Crystal record: Co5Al (Amm2)

The starting structure is a calculated one from the Alexandria database (agm003195532).

PBEsol: plane-wave DFT (Quantum ESPRESSO), gave the structure
r2SCAN: meta-GGA DFT (VASP), at the PBEsol geometry

Computing times, on virtual CPUs of a shared AMD EPYC server
Method | k-points | One run
PBEsol (Quantum ESPRESSO) | 15×10×15 | 6.8 min on 16 CPUs
r2SCAN (VASP) | 15×10×15 | not given
One run is the wall time to compute the 6-atom cell from scratch, at fixed geometry with those k-points, plus any analysis of its bands, orbitals and charges, which differs between methods.

The density of states is a broadened average over interpolated bands, and can be 20% or more from the value at the Fermi level itself. The spins were started parallel.

Method | Formation energy (eV/atom) | Spin moment per atom (μB) | Volume per atom (Å³) | Density of states at E_F (states/eV per atom)
PBEsol | −0.096 | 1.17 | 10.78 | 1.01
r2SCAN | n/a | 1.33 | n/a | 0.80

It has no band gap in PBEsol, and the states at the Fermi level are mainly Co d.

The crystal is orthorhombic (Amm2). Its primitive cell in fractional coordinates:
a, b, c = 2.553, 3.993, 6.472 Å; α, β, γ = 90°, 101.38°, 90°
Al 0.5508 0.5 0.1017
Co 0.9996 0 0.9992
Co 0.6708 0 0.3416
Co 0.3359 0 0.6718
Co 0.8825 0.5 0.7649
Co 0.2233 0.5 0.4466